Crystal record: TiMoCo6 (P-6m2)

This crystal was modelled from TiWCo6 (P-6m2; itself made from TaCo3 by substitution) by replacing W by Mo.

The geometry is from PBEsol (our DFT code, 420 eV cutoff) under symmetry constraints. Values from the machine-learned potential SevenNet-l3i5, r2SCAN (our DFT code) and PBE (Quantum ESPRESSO) follow a separate relaxation.

Computing times, on virtual CPUs of a shared Intel Xeon (Granite Rapids) server
Method | k-points | One run
PBEsol (our DFT code) | 8×8×9 | 90 s on 1 CPU
PBE (Quantum ESPRESSO) | 8×8×9 | not given
r2SCAN (our DFT code) | 8×8×9 | 52 s on 1 CPU
SevenNet-l3i5 | n/a | under 1 s on 1 CPU
One run is the wall time to compute the 8-atom cell from scratch, at fixed geometry with those k-points, plus any analysis of its bands, orbitals and charges, which differs between methods.

The density of states is a broadened average over interpolated bands, and can be 20% or more from the value at the Fermi level itself. The properties listed below are for a state with no moment on Co. The resistivity is only the part that phonons cause in a perfect, ordered crystal, by the Boltzmann equation with harmonic phonons and no thermal expansion. In tests, half of 39 compounds measured 1.2 to 2 times PBEsol's, in part from their defects. A third measured more, carbides often several times as much, and a few somewhat less. The mean over directions is the inverse of the mean conductivity, and is near a polycrystal's value.

The crystal is hexagonal, P-6m2 (No. 187), with a = 5.020 Å, c = 4.039 Å. Its sites are Ti 1f (2/3, 1/3, 1/2); Co 3k (0.1611, 0.3223, 1/2), 3j (0.3189, 0.1594, 0); Mo 1c (1/3, 2/3, 0).

Property | PBEsol | SevenNet-l3i5 | r2SCAN | PBE
Formation energy (eV/atom) | −0.209 | −0.195 | 0.012 | −0.132
Volume per atom (Å³) | 11.02 | 11.52 | 11.13 | 11.42
Resistivity from phonons at 300 K (mean over directions), in μΩ cm | 13.4 | n/a | n/a | n/a
Bulk modulus (GPa) | 269 | 212 | 266 | n/a
Density of states at E_F (states/eV per atom) | 0.93 | n/a | 0.79 | 0.94
Shear modulus (GPa) | 141 | 59 | 140 | n/a

It has no band gap in PBEsol, and the states at the Fermi level are mainly Co d.

At 0 K, PBEsol finds no imaginary vibration in a supercell of 96 atoms.